Trigonal LaSc2NO2 from first principles

The starting structure is a calculated one from the Open Quantum Materials Database.

Our DFT code relaxed the cell in r2SCAN, with our DFT code's soft PAW datasets, plane waves to 500 eV, Gaussian smearing of 0.1 eV. That geometry also served for RPA@r2SCAN (VASP). A copy was also relaxed with the hybrid HSE06 (our DFT code) and PBEsol (our DFT code).

Computing times, on virtual CPUs of a shared AMD EPYC server
Method | k-points | One run
r2SCAN (our DFT code) | 14×14×5 | 43 s on 1 CPU
r2SCAN (VASP) | 14×14×5 | not given
PBEsol (our DFT code) | 14×14×5 | 34 s on 1 CPU
mBEEF (VASP) | 14×14×5 | not given
r2SCAN (our DFT code, second run) | 14×14×5 | 30 s on 1 CPU
HSE06 (our DFT code) | 11×11×4 | 47 s on 4 CPUs
HISS (our DFT code) | 11×11×4 | 38 s on 4 CPUs
RPA@r2SCAN (VASP) | n/a | not given
One run is the wall time to compute the 6-atom cell from scratch, at fixed geometry with those k-points, plus any analysis of its bands, orbitals and charges, which differs between methods. The RPA's time for a cell covers about twenty starts of its program, on the primitive cell and several k-meshes, which count as one run.

The RPA's numerical error is about 5 meV per atom in a crystal with a clear gap and 15 in one without, or at times three times that, so it doesn't resolve smaller differences. HSE06 tends to make a metal's bands too wide and its moments too large, so a GGA is often nearer to measurement. The density of states is a broadened average over interpolated bands, and can be 20% or more from the value at the Fermi level itself.

data_LaSc2NO2
_symmetry_space_group_name_H-M 'P-3m1'
_symmetry_Int_Tables_number 164
_cell_length_a 3.238
_cell_length_b 3.238
_cell_length_c 8.526
_cell_angle_alpha 90
_cell_angle_beta 90
_cell_angle_gamma 120
loop_
_atom_site_label
_atom_site_fract_x
_atom_site_fract_y
_atom_site_fract_z
N1 0 0 0.5
O1 0.6667 0.3333 0.2174
Sc1 0.3333 0.6667 0.3505
La1 0 0 0

At 0 K, r2SCAN finds no imaginary vibration at the zone centre.

Property | r2SCAN | HSE06 | PBEsol | RPA@r2SCAN
Formation energy (eV/atom) | −2.857 | −2.705 | −2.732 | −2.763
Volume per atom (Å³) | 12.90 | 12.80 | 12.55 | n/a
Bulk modulus (GPa) | n/a | 170 | 177 | n/a
Density of states at E_F (states/eV per atom) | 0.18 | 0.13 | 0.23 | n/a
Shear modulus (GPa) | n/a | 128 | 127 | n/a
Debye temperature from elasticity (K) | n/a | 652 | 648 | n/a

It has no band gap in r2SCAN, and the states at the Fermi level are mainly Sc d and La d. It has none in HSE06 or HISS either.